Pb2BiTaS6 (C2/m)

The starting structure is that of Ba2BiSbO6 (C2/m), with Ba replaced by Pb and O replaced by S and Sb replaced by Ta.

How was it computed?
The geometry is from PBE (VASP, 450 eV cutoff) under symmetry constraints. Single-point runs followed with the hybrid PBE0 (VASP).

Computing times, on virtual CPUs of a shared server
Method | k-points | One run
PBE (VASP) | 4×4×4 | 3.3 min on 1 CPU
LAK (VASP) | 4×4×4 | 4.9 min on 2 CPUs
PBE0 (VASP) | 2×2×2 | 7.3 min on 2 CPUs
One run is the wall time to compute the 10-atom cell from scratch, at fixed geometry with those k-points, plus any analysis of its bands, orbitals and charges, which differs between methods.

A machine-learned potential finds that this structure, once disturbed, distorts and gains at least 46 meV per atom. The PBE0 k-mesh misses a band edge, which was reached by a step of 0.11 eV along the PBE bands. Spin-orbit coupling is left out of the properties listed below, though the crystal holds Bi and Pb. The formation energy's elemental references include the S8 molecule.

Where are the atoms?
The crystal is monoclinic (C2/m). Its primitive cell in JSON:
{"lattice_angstrom": [[6.0282, -3.5541, -0.0171], [6.0282, 3.5541, -0.0171], [-4.0663, 0.0, 5.9633]], "species": ["S", "S", "S", "S", "S", "S", "Ta", "Pb", "Pb", "Bi"], "fractional": [[0.6714, 0.1868, 0.6582], [0.8132, 0.3286, 0.3418], [0.3286, 0.8132, 0.3418], [0.1868, 0.6714, 0.6582], [0.2752, 0.2752, 0.1559], [0.7248, 0.7248, 0.8441], [0.5, 0.5, 0.5], [0.7472, 0.7472, 0.2937], [0.2528, 0.2528, 0.7063], [0.0, 0.0, 0.0]]}

What is known of its stability?
At 0 K, the machine-learned potential SevenNet-l3i5 finds it unstable, with imaginary vibration at the zone centre (down to 49i cm⁻¹).

What does the calculation predict?
Property | PBE | PBE0
Band gap (eV) | 0.51 | 1.73
Formation energy (eV/atom) | −0.528 | n/a
Volume per atom (Å³) | 25.50 | n/a

In PBE the gap is indirect; the valence edge is mainly S p.